Relaxed structures: Co3Ni

Films of Co3Ni were cut with (001) or (100) faces. Each has the bulk's composition, and bare surfaces. Indices refer to the conventional cell of the ordered crystal (Pmmn). On the hexagonal axes of the simpler crystal in which Co and Ni aren't told apart, (001) is of the type {10-10} and (100) is of the type {0001}. The in-plane lattice was held at the bulk's, and all atoms relaxed.

Co3Ni (Pmmn), spin-polarized, relaxed in r2SCAN:
{"group": "Pmmn", "origin": 2, "cell": {"a": 3.997, "b": 4.965, "c": 4.269}, "sites": [["Co", "2a", 0.25, 0.25, 0.1702], ["Co", "4e", 0.25, 0.502, 0.6672], ["Ni", "2b", 0.25, 0.75, 0.1693]]}

Co3Ni (Pmmn), spin-polarized, relaxed in r2SCAN+rVV10:
{"group": "Pmmn", "origin": 2, "cell": {"a": 3.985, "b": 4.95, "c": 4.255}, "sites": [["Co", "2a", 0.25, 0.25, 0.17], ["Co", "4e", 0.25, 0.502, 0.6673], ["Ni", "2b", 0.25, 0.75, 0.1692]]}

The (001) surface of Co3Ni (Pmmn), 12.8 Å film, spin-polarized, relaxed in r2SCAN:
24
Lattice="3.9981 0 0 0 4.9662 0 0 0 24.3349" pbc="T T F"
Ni 1.999 0 6.544
Co 1.999 2.483 6.567
Co 0 1.246 7.167
Co 0 3.72 7.167
Co 1.999 1.238 8.607
Co 1.999 3.728 8.607
Co 0 0 9.283
Ni 0 2.483 9.306
Ni 1.999 0 10.75
Co 1.999 2.483 10.765
Co 0 1.252 11.455
Co 0 3.715 11.455
Co 1.999 1.231 12.88
Co 1.999 3.735 12.88
Co 0 0 13.57
Ni 0 2.483 13.585
Ni 1.999 0 15.029
Co 1.999 2.483 15.052
Co 0 1.245 15.728
Co 0 3.721 15.728
Co 1.999 1.237 17.168
Co 1.999 3.73 17.168
Co 0 0 17.768
Ni 0 2.483 17.791

The (001) surface of Co3Ni (Pmmn), 12.8 Å film, spin-polarized, relaxed in PBEsol:
24
Lattice="3.9676 0 0 0 4.9187 0 0 0 24.3349" pbc="T T F"
Ni 1.984 0 6.579
Co 1.984 2.459 6.604
Co 0 1.235 7.19
Co 0 3.684 7.19
Co 1.984 1.223 8.628
Co 1.984 3.695 8.628
Co 0 0 9.312
Ni 0 2.459 9.323
Ni 1.984 0 10.758
Co 1.984 2.459 10.768
Co 0 1.235 11.455
Co 0 3.684 11.455
Co 1.984 1.225 12.88
Co 1.984 3.694 12.88
Co 0 0 13.567
Ni 0 2.459 13.577
Ni 1.984 0 15.011
Co 1.984 2.459 15.023
Co 0 1.236 15.707
Co 0 3.683 15.707
Co 1.984 1.224 17.145
Co 1.984 3.694 17.145
Co 0 0 17.731
Ni 0 2.459 17.756

The (001) surface of Co3Ni (Pmmn), 12.8 Å film, spin-polarized, relaxed in r2SCAN+rVV10:
24
Lattice="3.9855 0 0 0 4.9496 0 0 0 24.3349" pbc="T T F"
Ni 1.993 0 6.554
Co 1.993 2.475 6.576
Co 0 1.243 7.18
Co 0 3.707 7.18
Co 1.993 1.234 8.617
Co 1.993 3.715 8.617
Co 0 0 9.294
Ni 0 2.475 9.316
Ni 1.993 0 10.754
Co 1.993 2.475 10.768
Co 0 1.247 11.457
Co 0 3.702 11.457
Co 1.993 1.228 12.878
Co 1.993 3.722 12.878
Co 0 0 13.567
Ni 0 2.475 13.581
Ni 1.993 0 15.019
Co 1.993 2.475 15.041
Co 0 1.241 15.718
Co 0 3.709 15.718
Co 1.993 1.232 17.154
Co 1.993 3.718 17.154
Co 0 0 17.759
Ni 0 2.475 17.781

The (100) surface of Co3Ni (Pmmn), 11.9 Å film, spin-polarized, relaxed in r2SCAN:
24
Lattice="4.9662 0 0 0 4.2692 0 0 0 22.919" pbc="T T F"
Ni 2.483 3.533 6.438
Co 1.254 1.408 6.521
Co 3.713 1.408 6.521
Co 0 3.547 6.515
Co 2.483 0.727 8.44
Co 1.236 2.861 8.438
Co 3.73 2.861 8.438
Ni 0 0.733 8.472
Co 1.254 1.423 10.465
Co 3.712 1.423 10.465
Co 0 3.544 10.457
Ni 2.483 3.549 10.455
Ni 0 0.72 12.464
Co 2.483 0.726 12.462
Co 1.229 2.846 12.454
Co 3.737 2.846 12.454
Ni 2.483 3.536 14.447
Co 1.247 1.408 14.481
Co 3.72 1.408 14.481
Co 0 3.542 14.479
Co 2.483 0.722 16.404
Co 1.23 2.861 16.398
Co 3.737 2.861 16.398
Ni 0 0.736 16.481

The (100) surface of Co3Ni (Pmmn), 11.9 Å film, spin-polarized, relaxed in PBEsol:
24
Lattice="4.9187 0 0 0 4.252 0 0 0 22.919" pbc="T T F"
Co 1.242 1.412 6.546
Co 3.677 1.412 6.546
Ni 2.459 3.53 6.501
Co 0 3.526 6.554
Ni 0 0.712 8.487
Co 2.459 0.718 8.469
Co 1.231 2.842 8.472
Co 3.688 2.842 8.472
Co 1.237 1.418 10.468
Co 3.682 1.418 10.468
Co 0 3.53 10.467
Ni 2.459 3.544 10.468
Ni 0 0.708 12.451
Co 2.459 0.722 12.452
Co 1.223 2.834 12.451
Co 3.696 2.834 12.451
Co 1.228 1.41 14.447
Co 3.69 1.41 14.447
Ni 2.459 3.54 14.432
Co 0 3.534 14.45
Ni 0 0.722 16.418
Co 2.459 0.726 16.365
Co 1.218 2.84 16.373
Co 3.701 2.84 16.373

The (100) surface of Co3Ni (Pmmn), 11.9 Å film, spin-polarized, relaxed in r2SCAN+rVV10:
24
Lattice="4.9496 0 0 0 4.2552 0 0 0 22.919" pbc="T T F"
Co 1.249 1.403 6.532
Co 3.701 1.403 6.532
Co 0 3.535 6.527
Ni 2.475 3.522 6.451
Co 2.475 0.724 8.449
Co 1.233 2.851 8.448
Co 3.717 2.851 8.448
Ni 0 0.729 8.481
Co 1.25 1.418 10.468
Co 3.7 1.418 10.468
Co 0 3.532 10.46
Ni 2.475 3.538 10.459
Ni 0 0.718 12.46
Co 2.475 0.723 12.459
Co 1.225 2.838 12.451
Co 3.724 2.838 12.451
Ni 2.475 3.526 14.438
Co 1.242 1.404 14.471
Co 3.708 1.404 14.471
Co 0 3.532 14.47
Co 2.475 0.72 16.392
Co 1.226 2.852 16.387
Co 3.724 2.852 16.387
Ni 0 0.733 16.468
